Ni6MoSi6 (P6/mmm)

This crystal was derived from Co6MoSi6 (P6/mmm; itself made from TiCo6Ge6 by substitution) by replacing Co by Ni.

Method
We optimised the atoms and lattice with plane-wave PBE in VASP, keeping the symmetry. For comparison we relaxed it with the machine-learned potential PET-OMat-S, r2SCAN+rVV10 (our DFT code) and PBEsol (our DFT code).

Computing times, on virtual CPUs of a shared Intel Xeon (Granite Rapids) server
Method | k-points | One run
PBE (VASP) | 8×8×4 | not given
PBEsol (our DFT code) | 8×8×4 | 16 s on 1 CPU
r2SCAN+rVV10 (our DFT code) | 8×8×4 | 40 s on 1 CPU
PET-OMat-S | n/a | under 1 s on 1 CPU
One run is the wall time to compute the 13-atom cell from scratch, at fixed geometry with those k-points, plus any analysis of its bands, orbitals and charges, which differs between methods.

The density of states is a broadened average over interpolated bands, and can be 20% or more from the value at the Fermi level itself. The orbitals' densities at the program's own Fermi level add up to more than the PBE density of states. Two such values in three are over 10% too low, and some by half. The properties listed below are for a state with no moment on Ni. A review of the runs doubts the density of states, as the average over energy may be centred away from the program's own Fermi level.

Properties
Property | PBE | PET-OMat-S | r2SCAN+rVV10 | PBEsol
Formation energy (eV/atom) | −0.469 | −0.450 | −0.467 | −0.564
Volume per atom (Å³) | 11.91 | 11.87 | 11.50 | 11.54
Bulk modulus (GPa) | n/a | 194 | n/a | n/a
Density of states within 0.4 eV of E_F (states/eV per atom) | 0.43 | n/a | 0.40 | 0.42

It has no band gap in PBE, and the states at the Fermi level are mainly Ni d and Mo d. The tight-binding model GFN1-xTB disagrees on the volume per atom, giving 13.58 Å³.

Stability
At 0 K, PET-OMat-S finds it unstable, with imaginary vibration at the zone centre (down to 60i cm⁻¹).

Structure
Hexagonal, P6/mmm (No. 191), with a = 4.875 Å, c = 7.525 Å
Si 2c (1/3, 2/3, 0), 2d (1/3, 2/3, 1/2), 2e (0, 0, 0.338)
Ni 6i (0, 1/2, 0.250)
Mo 1a (0, 0, 0)